Relaxed structures: Be5Hf

In Be5Hf, every Hf atom was replaced by Sc or Zr. Each began in the structure of Be5Hf, and the atoms and the lattice relaxed within its symmetry.

Be5Hf (P6/mmm), relaxed in PBEsol (Quantum ESPRESSO):
{"group": "P6/mmm", "cell": {"a": 4.501, "c": 3.423}, "sites": [["Be", "2c", "1/3", "2/3", 0], ["Be", "3g", 0, 0.5, 0.5], ["Hf", "1a", 0, 0, 0]]}

Be5Hf (P6/mmm), relaxed in PW91 (GPAW):
{"group": "P6/mmm", "cell": {"a": 4.534, "c": 3.445}, "sites": [["Be", "2c", "1/3", "2/3", 0], ["Be", "3g", 0, 0.5, 0.5], ["Hf", "1a", 0, 0, 0]]}

Be5Sc (P6/mmm), relaxed in PBEsol (Quantum ESPRESSO):
{"group": "P6/mmm", "cell": {"a": 4.495, "c": 3.512}, "sites": [["Be", "2c", "1/3", "2/3", 0], ["Be", "3g", 0, 0.5, 0.5], ["Sc", "1a", 0, 0, 0]]}

Be5Sc (P6/mmm), relaxed in PW91 (GPAW):
{"group": "P6/mmm", "cell": {"a": 4.526, "c": 3.526}, "sites": [["Be", "2c", "1/3", "2/3", 0], ["Be", "3g", 0, 0.5, 0.5], ["Sc", "1a", 0, 0, 0]]}

Be5Sc (P6/mmm), relaxed in r2SCAN (VASP):
{"group": "P6/mmm", "cell": {"a": 4.527, "c": 3.527}, "sites": [["Be", "2c", "1/3", "2/3", 0], ["Be", "3g", 0, 0.5, 0.5], ["Sc", "1a", 0, 0, 0]]}

Be5Zr (P6/mmm), relaxed in PBEsol (Quantum ESPRESSO):
{"group": "P6/mmm", "cell": {"a": 4.538, "c": 3.444}, "sites": [["Be", "2c", "1/3", "2/3", 0], ["Be", "3g", 0, 0.5, 0.5], ["Zr", "1a", 0, 0, 0]]}

Be5Zr (P6/mmm), relaxed in PW91 (GPAW):
{"group": "P6/mmm", "cell": {"a": 4.566, "c": 3.462}, "sites": [["Be", "2c", "1/3", "2/3", 0], ["Be", "3g", 0, 0.5, 0.5], ["Zr", "1a", 0, 0, 0]]}
